Relaxed structures: YbRu2Si2

One point defect at a time was put into YbRu2Si2: Si vacancy; Ru vacancy; Yb vacancy. The perfect cell has 25 atoms. Its lattice was held, and the atoms relaxed.

YbRu2Si2 (I4/mmm), relaxed in PBEsol (our DFT code):
{"group": "I4/mmm", "cell": {"a": 4.13, "c": 9.524}, "sites": [["Ru", "4d", 0, 0.5, 0.25], ["Si", "4e", 0, 0, 0.3686], ["Yb", "2a", 0, 0, 0]]}

YbRu2Si2 (I4/mmm), relaxed in BEEF-vdW (VASP):
{"group": "I4/mmm", "cell": {"a": 4.223, "c": 9.398}, "sites": [["Ru", "4d", 0, 0.5, 0.25], ["Si", "4e", 0, 0, 0.3667], ["Yb", "2a", 0, 0, 0]]}

A neutral Si vacancy in YbRu2Si2 (I4/mmm), 25-atom cell, relaxed in r2SCAN (our DFT code) (doubtful):
{"group": "I4", "cell": {"a": 9.309, "c": 9.539}, "sites": [["Ru", "4b", 0, 0.5, 0.1505], ["Ru", "8c", 0.0954, 0.8096, 0.654], ["Ru", "8c", 0.0989, 0.7996, 0.1468], ["Si", "2a", 0, 0, 0.0322], ["Si", "8c", 0.0984, 0.2978, 0.5338], ["Si", "8c", 0.1037, 0.3006, 0.2639], ["Yb", "2a", 0, 0, 0.3968], ["Yb", "8c", 0.1052, 0.3041, 0.9019]]}

A neutral Si vacancy in YbRu2Si2 (I4/mmm), 25-atom cell, relaxed in PBEsol (our DFT code):
{"group": "I4", "cell": {"a": 9.235, "c": 9.524}, "sites": [["Ru", "4b", 0, 0.5, 0.1507], ["Ru", "8c", 0.0936, 0.8132, 0.6577], ["Ru", "8c", 0.0987, 0.8002, 0.1452], ["Si", "2a", 0, 0, 0.0227], ["Si", "8c", 0.0984, 0.2974, 0.5318], ["Si", "8c", 0.1039, 0.3, 0.2657], ["Yb", "2a", 0, 0, 0.3966], ["Yb", "8c", 0.1059, 0.3056, 0.9022]]}

A neutral Si vacancy in YbRu2Si2 (I4/mmm), 25-atom cell, relaxed in BEEF-vdW (VASP):
{"group": "I4", "cell": {"a": 9.443, "c": 9.398}, "sites": [["Ru", "4b", 0, 0.5, 0.1501], ["Ru", "8c", 0.0962, 0.8089, 0.6583], ["Ru", "8c", 0.0994, 0.7999, 0.1433], ["Si", "2a", 0, 0, 0.0275], ["Si", "8c", 0.0969, 0.2949, 0.5336], ["Si", "8c", 0.102, 0.2991, 0.2642], ["Yb", "2a", 0, 0, 0.395], ["Yb", "8c", 0.1044, 0.3054, 0.9027]]}

A neutral Ru vacancy in YbRu2Si2 (I4/mmm), 25-atom cell, relaxed in r2SCAN (our DFT code) (doubtful):
{"group": "I-4", "cell": {"a": 9.309, "c": 9.539}, "sites": [["Ru", "2a", 0, 0, 0], ["Ru", "8g", 0.1, 0.2997, 0.9994], ["Ru", "8g", 0.1013, 0.2997, 0.4989], ["Si", "4f", 0, 0.5, 0.6178], ["Si", "8g", 0.0988, 0.8024, 0.1202], ["Si", "8g", 0.0997, 0.8, 0.3881], ["Yb", "2c", 0, 0.5, 0.25], ["Yb", "8g", 0.0994, 0.8013, 0.7447]]}

A neutral Ru vacancy in YbRu2Si2 (I4/mmm), 25-atom cell, relaxed in PBEsol (our DFT code):
{"group": "I-4", "cell": {"a": 9.235, "c": 9.524}, "sites": [["Ru", "2a", 0, 0, 0], ["Ru", "8g", 0.101, 0.2996, 0], ["Ru", "8g", 0.1017, 0.3007, 0.4984], ["Si", "4f", 0, 0.5, 0.6191], ["Si", "8g", 0.0981, 0.8037, 0.3885], ["Si", "8g", 0.0982, 0.8028, 0.1227], ["Yb", "2c", 0, 0.5, 0.25], ["Yb", "8g", 0.0998, 0.8002, 0.7457]]}

A neutral Ru vacancy in YbRu2Si2 (I4/mmm), 25-atom cell, relaxed in BEEF-vdW (VASP):
{"group": "I-4", "cell": {"a": 9.443, "c": 9.398}, "sites": [["Ru", "2a", 0, 0, 0], ["Ru", "8g", 0.1003, 0.2996, 0.9992], ["Ru", "8g", 0.101, 0.3001, 0.4983], ["Si", "4f", 0, 0.5, 0.6176], ["Si", "8g", 0.0987, 0.8024, 0.1209], ["Si", "8g", 0.0999, 0.8006, 0.3889], ["Yb", "2c", 0, 0.5, 0.25], ["Yb", "8g", 0.1003, 0.7994, 0.748]]}

A neutral Yb vacancy in YbRu2Si2 (I4/mmm), 25-atom cell, relaxed in r2SCAN (our DFT code) (doubtful):
{"group": "I4/m", "cell": {"a": 9.309, "c": 9.539}, "sites": [["Ru", "4d", 0, 0.5, 0.25], ["Ru", "16i", 0.099, 0.8004, 0.2501], ["Si", "4e", 0, 0, 0.3661], ["Si", "16i", 0.1013, 0.2998, 0.1334], ["Yb", "8h", 0.1, 0.2987, 0.5]]}

A neutral Yb vacancy in YbRu2Si2 (I4/mmm), 25-atom cell, relaxed in PBEsol (our DFT code):
{"group": "I4/m", "cell": {"a": 9.235, "c": 9.524}, "sites": [["Ru", "4d", 0, 0.5, 0.25], ["Ru", "16i", 0.0991, 0.8004, 0.2506], ["Si", "4e", 0, 0, 0.3687], ["Si", "16i", 0.1009, 0.2993, 0.1312], ["Yb", "8h", 0.0997, 0.299, 0.5]]}

A neutral Yb vacancy in YbRu2Si2 (I4/mmm), 25-atom cell, relaxed in BEEF-vdW (VASP):
{"group": "I4/m", "cell": {"a": 9.443, "c": 9.398}, "sites": [["Ru", "4d", 0, 0.5, 0.25], ["Ru", "16i", 0.0993, 0.8, 0.2499], ["Si", "4e", 0, 0, 0.3663], ["Si", "16i", 0.1009, 0.2994, 0.1328], ["Yb", "8h", 0.099, 0.2978, 0.5]]}
